Orthorhombic EuBi2S4 from first principles

The starting structure is Materials Project mp-1192923.

VASP relaxed the atoms and the lattice in PBE+U, with PBE PAW potentials (S, Eu, Bi), a 520 eV cutoff, Gaussian smearing of 0.05 eV, U = 6 eV on Eu f and 2×6×2 k-points along the computed cell's own vectors. The spins are collinear and spin–orbit coupling is left out, so no moment has an orbital part. An atom's moment is the part within a sphere round it, so the atoms' moments needn't add up to the cell's. In a test, a search of spin orders like the one below ended with antiparallel spins for three in four known antiferromagnets, and with parallel ones for seven in eight ferromagnets.

Computing times, on virtual CPUs of a shared Intel Xeon server
Method | k-points | Work | Runs | Total CPU time
PBE+U (VASP) | 2×6×2 | 1 cell of 28 atoms, relaxed | 5 | 13 h
A total includes any relaxation, mostly from another method's geometry, and further runs for band edges, spin states, other properties or references, whose cells and meshes can differ.

The PBE+U formation energy is against the pure elements, each relaxed by the same method. It includes the fitted corrections of Wang et al. (2021) that the Materials Project uses: −0.503 eV for each S. In a test on known compounds, such values lay typically 0.05 eV per atom from measured enthalpies, and over 0.18 in one case of ten. It doesn't show whether the crystal is stable against other compounds.

Net spin moment of the 28-atom cell: PBE+U gives 28.00 μB
Formation energy: PBE+U gives −1.155 eV/atom
Volume: PBE+U gives 26.47 Å³ per atom

In PBE+U the state given has parallel spins, and a gap at the computed k-points. Its spins started with sizes of 7 μB on Eu. The crystal was first relaxed from a start with parallel spins, and two other patterns of signs were then tried at that geometry. The first state is the one given. The nearest other had antiparallel spins that cancel, and lay within 1 meV per atom of Eu of it, above or below. So small a difference leaves the true order open. The relaxation kept the symmetry of the atoms and their starting spins. Any distortions of under 0.02 Å were then averaged out.

The crystal is orthorhombic (Pnma). Its 28-atom cell in POSCAR format:
EuBi2S4
1.0
12.4122 0 0
0 4.0572 0
0 0 14.7155
S Eu Bi
16 4 8
Direct
0.8747 0.25 0.4561
0.3747 0.25 0.0439
0.1253 0.75 0.5439
0.6253 0.75 0.9561
0.8014 0.25 0.1813
0.3014 0.25 0.3187
0.1986 0.75 0.8187
0.6986 0.75 0.6813
0.5975 0.25 0.4226
0.0975 0.25 0.0774
0.4025 0.75 0.5774
0.9025 0.75 0.9226
0.4562 0.25 0.7826
0.9562 0.25 0.7174
0.5438 0.75 0.2174
0.0438 0.75 0.2826
0.7394 0.25 0.8337
0.2394 0.25 0.6663
0.2606 0.75 0.1663
0.7606 0.75 0.3337
0.5862 0.25 0.0977
0.0862 0.25 0.4023
0.4138 0.75 0.9023
0.9138 0.75 0.5977
0.5588 0.25 0.6131
0.0588 0.25 0.8869
0.4412 0.75 0.3869
0.9412 0.75 0.1131

Spin moments in μB, in the same order of atoms:
PBE+U: −0.02 −0.02 −0.02 −0.02 −0.02 −0.02 −0.02 −0.02 −0.01 −0.01 −0.01 −0.01 −0.01 −0.01 −0.01 −0.01 6.73 6.73 6.73 6.73 0.00 0.00 0.00 0.00 0.00 0.00 0.00 0.00